Tetragonal SrPt2GeSi from first principles

The starting structure is a calculated one from the Open Quantum Materials Database.

Method
Structure relaxed by r2SCAN in the program VASP. Also run on that structure: the hybrid HSE06 (VASP). Relaxed separately: the machine-learned potential PET-MAD-S 1.6.

Computing times, on virtual CPUs of a shared AMD EPYC server
Method | k-points | One run
r2SCAN (VASP) | 8×8×3 | not given
r2SCAN (GPAW) | 8×8×3 | 2.7 min on 8 CPUs
MN15-L (VASP) | 8×8×3 | not given
LAK (VASP) | 8×8×3 | not given
HSE06 (VASP) | 8×8×4 | not given
PET-MAD-S 1.6 | n/a | under 1 s on 1 CPU
One run is the wall time to compute the 10-atom cell from scratch, at fixed geometry with those k-points, plus any analysis of its bands, orbitals and charges, which differs between methods. HSE06 (VASP) takes its exact exchange from every second k-point along each axis.

A machine-learned potential finds that this structure, once disturbed, distorts and gains at least 10 meV per atom. HSE06 tends to make a metal's bands too wide and its moments too large, so a GGA is often nearer to measurement. The density of states is a broadened average over interpolated bands, and can be 20% or more from the value at the Fermi level itself.

Properties
Formation energy (eV/atom): r2SCAN gives −0.928, PET-MAD-S 1.6 gives −0.924
Volume per atom (Å³): r2SCAN gives 18.96, PET-MAD-S 1.6 gives 19.07
Bulk modulus (GPa): PET-MAD-S 1.6 gives 106
Density of states within 0.4 eV of E_F (states/eV per atom): r2SCAN gives 0.45, HSE06 gives 0.36

It has no band gap in r2SCAN. It has none in HSE06 either.

Stability
At 0 K, PET-MAD-S 1.6 finds it unstable, with imaginary vibration in a supercell of 40 atoms (down to 39i cm⁻¹).

Structure
Tetragonal, P4/nmm (No. 129, origin choice 1), with a = 4.360 Å, c = 9.977 Å
Si 2c (0, 1/2, 0.121)
Ge 2b (0, 0, 1/2)
Sr 2c (1/2, 0, 0.252)
Pt 2a (0, 0, 0), 2c (0, 1/2, 0.365)